Relaxed structures: GeSc2Se2Te2

Biaxial strain was applied to GeSc2Se2Te2 in the (001) plane. Positive strain is tensile. Indices refer to the conventional cell of the ordered crystal (I-4m2). The atoms and the rest of the lattice relaxed, so that the only stress is the imposed one.

GeSc2Se2Te2 (I-4m2), -1.6% biaxial strain in the (001) plane, relaxed in r2SCAN (VASP):
{"group": "I-4m2", "cell": {"a": 5.581, "c": 11.622}, "sites": [["Ge", "2a", 0, 0, 0], ["Sc", "2b", 0, 0, 0.5], ["Sc", "2d", 0, 0.5, 0.75], ["Se", "4f", 0, 0.5, 0.5128], ["Te", "4e", 0, 0, 0.254]]}

GeSc2Se2Te2 (I-4m2), -1.6% biaxial strain in the (001) plane, relaxed in PBE (GPAW):
{"group": "I-4m2", "cell": {"a": 5.586, "c": 11.639}, "sites": [["Ge", "2a", 0, 0, 0], ["Sc", "2b", 0, 0, 0.5], ["Sc", "2d", 0, 0.5, 0.75], ["Se", "4f", 0, 0.5, 0.5127], ["Te", "4e", 0, 0, 0.2544]]}

GeSc2Se2Te2 (I-4m2), -0.8% biaxial strain in the (001) plane, relaxed in r2SCAN (VASP):
{"group": "I-4m2", "cell": {"a": 5.626, "c": 11.6}, "sites": [["Ge", "2a", 0, 0, 0], ["Sc", "2b", 0, 0, 0.5], ["Sc", "2d", 0, 0.5, 0.75], ["Se", "4f", 0, 0.5, 0.5129], ["Te", "4e", 0, 0, 0.254]]}

GeSc2Se2Te2 (I-4m2), -0.8% biaxial strain in the (001) plane, relaxed in PBE (GPAW):
{"group": "I-4m2", "cell": {"a": 5.631, "c": 11.617}, "sites": [["Ge", "2a", 0, 0, 0], ["Sc", "2b", 0, 0, 0.5], ["Sc", "2d", 0, 0.5, 0.75], ["Se", "4f", 0, 0.5, 0.5128], ["Te", "4e", 0, 0, 0.2544]]}

GeSc2Se2Te2 (I-4m2), +0.8% biaxial strain in the (001) plane, relaxed in r2SCAN (VASP):
{"group": "I-4m2", "cell": {"a": 5.717, "c": 11.559}, "sites": [["Ge", "2a", 0, 0, 0], ["Sc", "2b", 0, 0, 0.5], ["Sc", "2d", 0, 0.5, 0.75], ["Se", "4f", 0, 0.5, 0.5132], ["Te", "4e", 0, 0, 0.254]]}

GeSc2Se2Te2 (I-4m2), +0.8% biaxial strain in the (001) plane, relaxed in PBE (GPAW):
{"group": "I-4m2", "cell": {"a": 5.722, "c": 11.576}, "sites": [["Ge", "2a", 0, 0, 0], ["Sc", "2b", 0, 0, 0.5], ["Sc", "2d", 0, 0.5, 0.75], ["Se", "4f", 0, 0.5, 0.5131], ["Te", "4e", 0, 0, 0.2543]]}

GeSc2Se2Te2 (I-4m2), +1.6% biaxial strain in the (001) plane, relaxed in r2SCAN (VASP):
{"group": "I-4m2", "cell": {"a": 5.762, "c": 11.539}, "sites": [["Ge", "2a", 0, 0, 0], ["Sc", "2b", 0, 0, 0.5], ["Sc", "2d", 0, 0.5, 0.75], ["Se", "4f", 0, 0.5, 0.5134], ["Te", "4e", 0, 0, 0.254]]}

GeSc2Se2Te2 (I-4m2), +1.6% biaxial strain in the (001) plane, relaxed in PBE (GPAW):
{"group": "I-4m2", "cell": {"a": 5.767, "c": 11.556}, "sites": [["Ge", "2a", 0, 0, 0], ["Sc", "2b", 0, 0, 0.5], ["Sc", "2d", 0, 0.5, 0.75], ["Se", "4f", 0, 0.5, 0.5133], ["Te", "4e", 0, 0, 0.2544]]}

GeSc2Se2Te2 (I-4m2), +1.6% biaxial strain in the (001) plane, other dimensions held, relaxed in r2SCAN (VASP):
{"group": "I-4m2", "cell": {"a": 5.762, "c": 11.579}, "sites": [["Ge", "2a", 0, 0, 0], ["Sc", "2b", 0, 0, 0.5], ["Sc", "2d", 0, 0.5, 0.75], ["Se", "4f", 0, 0.5, 0.5139], ["Te", "4e", 0, 0, 0.2542]]}

GeSc2Se2Te2 (I-4m2), +1.6% biaxial strain in the (001) plane, other dimensions held, relaxed in PBE (GPAW):
{"group": "I-4m2", "cell": {"a": 5.767, "c": 11.596}, "sites": [["Ge", "2a", 0, 0, 0], ["Sc", "2b", 0, 0, 0.5], ["Sc", "2d", 0, 0.5, 0.75], ["Se", "4f", 0, 0.5, 0.5138], ["Te", "4e", 0, 0, 0.2546]]}
